Relaxed structures: Mo

A uniaxial stress strained pure Mo along [111]. Positive strain is tensile. The atoms and the rest of the lattice relaxed, so that the only stress is the imposed one.

Mo (Im-3m), -1.2% uniaxial strain along [111], relaxed in PBEsol (GPAW):
{"group": "R-3m", "cell": {"a": 4.44, "c": 2.676}, "sites": [["Mo", "3a", 0, 0, 0]]}

Mo (Im-3m), +1.2% uniaxial strain along [111], relaxed in PBEsol (GPAW):
{"group": "R-3m", "cell": {"a": 4.406, "c": 2.741}, "sites": [["Mo", "3a", 0, 0, 0]]}

Mo (Im-3m), +2.4% uniaxial strain along [111], relaxed in PBEsol (GPAW):
{"group": "R-3m", "cell": {"a": 4.388, "c": 2.774}, "sites": [["Mo", "3a", 0, 0, 0]]}

Mo (Im-3m), +2.4% uniaxial strain along [111], other dimensions held, relaxed in PBEsol (GPAW):
{"group": "R-3m", "cell": {"a": 4.424, "c": 2.774}, "sites": [["Mo", "3a", 0, 0, 0]]}
